Relaxed structures: K2LiScBr6

In K2LiScBr6, a fraction x of the Br atoms was replaced by I. Every composition used one cell of 10 atoms with 6 of these sites, and the atoms and the lattice relaxed.

K2LiScBr6 (I4/m), relaxed in BEEF-vdW (VASP):
{"group": "I4/m", "cell": {"a": 7.464, "c": 11.159}, "sites": [["Br", "4e", 0, 0, 0.259], ["Br", "8h", 0.191, 0.6966, 0.5], ["K", "4d", 0, 0.5, 0.25], ["Li", "2a", 0, 0, 0], ["Sc", "2b", 0, 0, 0.5]]}

K2LiScI2Br4 (I4/m), relaxed in PBEsol (our DFT code):
{"group": "I4/m", "cell": {"a": 7.258, "c": 11.71}, "sites": [["Br", "8h", 0.18, 0.688, 0.5], ["I", "4e", 0, 0, 0.2529], ["K", "4d", 0, 0.5, 0.25], ["Li", "2a", 0, 0, 0], ["Sc", "2b", 0, 0, 0.5]]}

K2LiScI3Br3 (Cm), relaxed in PBEsol (our DFT code):
{"group": "Cm", "cell": {"a": 10.27, "b": 11.755, "c": 7.383, "beta": 133.64}, "sites": [["Br", "2a", 0.1861, 0.5, 0.8753], ["Br", "2a", 0.3055, 0.5, 0.4882], ["Br", "2a", 0.321, 0, 0.1321], ["I", "2a", 0.1817, 0, 0.5014], ["I", "4b", 0.0041, 0.2542, 0.0048], ["K", "4b", 0.4963, 0.2353, 0.5025], ["Li", "2a", 0.4947, 0.5, 0.9746], ["Sc", "2a", 0.0103, 0.5, 0.0138]]}

K2LiScI3Br3 (Cm), relaxed in BEEF-vdW (VASP):
{"group": "Cm", "cell": {"a": 10.524, "b": 12.162, "c": 7.579, "beta": 133.68}, "sites": [["Br", "2a", 0.187, 0.5, 0.8795], ["Br", "2a", 0.3028, 0.5, 0.488], ["Br", "2a", 0.3186, 0, 0.1272], ["I", "2a", 0.1846, 0, 0.5039], ["I", "4b", 0.0055, 0.2568, 0.0061], ["K", "4b", 0.4984, 0.2354, 0.5034], ["Li", "2a", 0.4902, 0.5, 0.9687], ["Sc", "2a", 0.0092, 0.5, 0.0136]]}

K2LiScI5Br (Cm), relaxed in PBEsol (our DFT code):
{"group": "Cm", "cell": {"a": 10.728, "b": 11.783, "c": 7.69, "beta": 133.9}, "sites": [["Br", "2a", 0.3198, 0, 0.1282], ["I", "2a", 0.1854, 0.5, 0.8708], ["I", "2a", 0.1872, 0, 0.5084], ["I", "2a", 0.3156, 0.5, 0.5022], ["I", "4b", 0.5, 0.2442, 0.0064], ["K", "4b", 0.4863, 0.2397, 0.4774], ["Li", "2a", 0.0218, 0, 0.0141], ["Sc", "2a", 0.4977, 0, 0.0085]]}

K2LiScI6 (I4/m), relaxed in PBEsol (our DFT code):
{"group": "I4/m", "cell": {"a": 7.843, "c": 11.827}, "sites": [["I", "4e", 0, 0, 0.2571], ["I", "8h", 0.1828, 0.6854, 0.5], ["K", "4d", 0, 0.5, 0.25], ["Li", "2a", 0, 0, 0], ["Sc", "2b", 0, 0, 0.5]]}

K2LiScI6 (I4/m), relaxed in BEEF-vdW (VASP):
{"group": "I4/m", "cell": {"a": 8.04, "c": 12.235}, "sites": [["I", "4e", 0, 0, 0.26], ["I", "8h", 0.1834, 0.6871, 0.5], ["K", "4d", 0, 0.5, 0.25], ["Li", "2a", 0, 0, 0], ["Sc", "2b", 0, 0, 0.5]]}
